Computed properties of WMoCo (P3m1)

The starting structure is that of Mo (Fm-3m), with 1/3 of the Mo replaced by W and 1/3 of the Mo replaced by Co in one ordered arrangement.

The geometry is from r2SCAN (VASP, 450 eV cutoff) under symmetry constraints. Single-point runs followed with optB88-vdW+SOC (VASP). Values from PBEsol (VASP) follow a separate relaxation.

Computing times, on virtual CPUs of a shared Intel Xeon server
Method | k-points | One run
r2SCAN (VASP) | 17×17×6 | not given
r2SCAN (GPAW) | 17×17×6 | 2 min on 8 CPUs
PBEsol (VASP) | 17×17×6 | not given
optB88-vdW+SOC (VASP) | 17×17×6 | not given
rSCAN (VASP) | 17×17×6 | not given
mBEEF (VASP) | 17×17×6 | not given
PBEsol+DMFT (w2dynamics) | 26×26×10 | not given
One run is the wall time to compute the 3-atom cell from scratch, at fixed geometry with those k-points, plus any analysis of its bands, orbitals and charges, which differs between methods. DMFT's k-points and times are for primitive cells, which can have fewer atoms, and one run covers its bands and all the iterations of its loop.

A machine-learned potential finds that this structure, once disturbed, distorts and gains at least 240 meV per atom. r2SCAN tends to overstate a metal's moments. The density of states is a broadened average over interpolated bands, and can be 20% or more from the value at the Fermi level itself. Bulk WMoCo was computed with parallel spins. At its relaxed geometry under PBEsol, the lower of two antiparallel starts ends within 15 meV per magnetic atom, so the true order is left open. That test may not hold for r2SCAN, which finds much larger moments.

data_WMoCo
_symmetry_space_group_name_H-M 'P3m1'
_symmetry_Int_Tables_number 156
_cell_length_a 2.709
_cell_length_b 2.709
_cell_length_c 6.857
_cell_angle_alpha 90
_cell_angle_beta 90
_cell_angle_gamma 120
loop_
_atom_site_label
_atom_site_fract_x
_atom_site_fract_y
_atom_site_fract_z
Co1 0.6667 0.3333 0.3334
Mo1 0.3333 0.6667 0.6519
W1 0 0 0.0146

Method | Formation energy (eV/atom) | Spin moment per atom (μB) | Volume per atom (Å³) | Density of states at E_F (states/eV per atom)
r2SCAN | 0.391 | 0.53 | 14.52 | 0.69
PBEsol | 0.317 | 0.25 | 14.00 | 1.01
optB88-vdW+SOC | n/a | 0.32 | n/a | 1.03

It has no band gap in r2SCAN, and the states at the Fermi level are mainly Mo d, Co d and W d. RPA@PBEsol in the program VASP has no result, as its orbitals don't keep the cell's spin state. Dynamical mean-field theory (PBEsol+DMFT in w2dynamics; U = 7.3 eV and J = 0.88 eV on Co d; U = 3.2 eV and J = 0.53 eV on Mo d) describes the paramagnet at 600 K. Such results depend on U and J. The paramagnet is a Fermi liquid. It has a mass enhancement of 1.5 and no large unscreened d moment.

At 0 K, the machine-learned potential MACE-MPA-0 finds it unstable against strain. In r2SCAN it is unstable against its elements.